TiWC (Pmn21)

TiWC was modelled from TiRuC (Pmn21; itself made from Ti2N by substitution) by replacing Ru by W.

How was it computed?
The geometry is from r2SCAN (our DFT code, 500 eV cutoff) under symmetry constraints. Values from PBEsol (our DFT code), the machine-learned potential PET-OMAD-S and LDA (VASP) follow a separate relaxation.

Computing times, on virtual CPUs of a shared AMD EPYC server
Method | k-points | One run
r2SCAN (our DFT code) | 12×7×8 | 72 s on 1 CPU
PBEsol (our DFT code) | 12×7×8 | 42 s on 1 CPU
LDA (VASP) | 12×7×8 | not given
r2SCAN+SOC (our DFT code) | 12×7×8 | 1.7 min on 2 CPUs
HSE06 (our DFT code) | 11×7×8 | 84 s on 4 CPUs
HSE12+SOC (our DFT code) | 11×7×8 | 3.5 min on 16 CPUs
PET-OMAD-S | n/a | under 1 s on 1 CPU
PBEsol+DMFT (w2dynamics) | 14×8×8 | not given
One run is the wall time to compute the 6-atom cell from scratch, at fixed geometry with those k-points, plus any analysis of its bands, orbitals and charges, which differs between methods. DMFT's k-points and times are for primitive cells, which can have fewer atoms, and one run covers its bands and all the iterations of its loop.

The formation energy's elemental references include diamond-cubic C.

Where are the atoms?
{"space_group": "Pmn21 (No. 31)", "abc_angstrom": [2.961, 5.327, 4.745], "angles": [90, 90, 90], "sites": [["C", "2a", 0, 0.7473, 0.0013], ["Ti", "2a", 0, 0.4051, 0.2409], ["W", "2a", 0, 0.0903, 0.7578]]}

Ti has 3 C at 2.09 to 2.15 Å; W has 3 C at 2.10 to 2.16 Å.

What does the calculation predict?
Formation energy (eV/atom): r2SCAN gives −0.558, PBEsol gives −0.538, PET-OMAD-S gives −0.520, LDA gives −0.536
Volume per atom (Å³): r2SCAN gives 12.47, PBEsol gives 12.27, PET-OMAD-S gives 12.30, LDA gives 12.09
Bulk modulus (GPa): PBEsol gives 265, PET-OMAD-S gives 240
Shear modulus (GPa): PBEsol gives 140, PET-OMAD-S gives 117
Debye temperature from elasticity (K): PBEsol gives 513, PET-OMAD-S gives 471
Highest TO phonon at Γ (cm⁻¹): PBEsol gives 723, PET-OMAD-S gives 699

It has no band gap in r2SCAN. It has none in HSE06 or HSE12+SOC either. Dynamical mean-field theory (PBEsol+DMFT in w2dynamics; U = 3.7 eV and J = 0.57 eV on Ti d) describes the paramagnet at 600 K. Such results depend on U and J. The paramagnet is a Fermi liquid. It has a mass enhancement of 1.1 and no large unscreened d moment.

What is known of its stability?
At 0 K, PBEsol finds no imaginary vibration at the zone centre.